Crystal record: Co4As4Te3Se (R3)

Co4As4Te3Se was built from IrAsTe (P213) by replacing 25% of the Te by Se in an ordered pattern, then replacing Ir by Co.

VASP relaxed the cell in HSE06, with PBE PAW potentials (Co, As, Se, Te_GW), a 450 eV cutoff, Gaussian smearing of 0.02 eV, 25% exact exchange screened at 0.2 1/Å, and energies, forces and stresses corrected to twice the k-points along each axis by r2SCAN's change. A copy was also relaxed with r2SCAN (VASP) and the machine-learned potential MACE-MPA-0.

Computing times, on virtual CPUs of a shared Intel Xeon server
Method | k-points | One run
HSE06 (VASP) | 3×3×3 | 7.6 min on 16 CPUs
r2SCAN (VASP) | 4×4×4 | 4.7 min on 2 CPUs
mBEEF (VASP) | 4×4×4 | 8.6 min on 1 CPU
LAK (VASP) | 4×4×4 | 16 min on 1 CPU
B3PW91 (VASP) | 3×3×3 | 6.2 min on 8 CPUs
MACE-MPA-0 | n/a | under 1 s on 1 CPU
One run is the wall time to compute the 12-atom cell from scratch, at fixed geometry with those k-points, plus any analysis of its bands, orbitals and charges, which differs between methods. Semilocal runs correct the energies, forces and stresses of HSE06 (VASP) for a coarse k-mesh, and a single run's time leaves them out.

The properties listed below are for a state with no moment on Co. Spin-orbit coupling is left out of the properties listed below, though the crystal holds Te. The HSE06 k-mesh is coarse, which can put its gap about 0.05 eV off.

The crystal is trigonal (R3). Its primitive cell in extended XYZ format, in Å:
12
Lattice="5.9032 0.0077 0.0077 0.0077 5.9032 0.0077 0.0077 0.0077 5.9032" pbc="T T T"
As 3.661 3.661 3.661
As 5.172 2.206 0.762
As 0.762 5.172 2.206
As 2.206 0.762 5.172
Se 2.241 2.241 2.241
Te 0.749 3.699 5.172
Te 5.172 0.749 3.699
Te 3.699 5.172 0.749
Co 0.059 0.059 0.059
Co 2.89 5.893 3.008
Co 3.008 2.89 5.893
Co 5.893 3.008 2.89

Property | Method and value
Band gap (eV) | HSE06 gives 1.05, r2SCAN gives 0.51
Formation energy (eV/atom) | HSE06 gives −0.286, r2SCAN gives −0.240, MACE-MPA-0 gives −0.215
Volume per atom (Å³) | HSE06 gives 17.14, r2SCAN gives 17.37, MACE-MPA-0 gives 17.93
Bulk modulus (GPa) | MACE-MPA-0 gives 112

In HSE06 the gap is indirect; the conduction edge is mainly Co d. The hybrid B3PW91 in the program VASP disagrees on the band gap, giving 1.37 eV.

At 0 K, MACE-MPA-0 finds no imaginary vibration at the zone centre.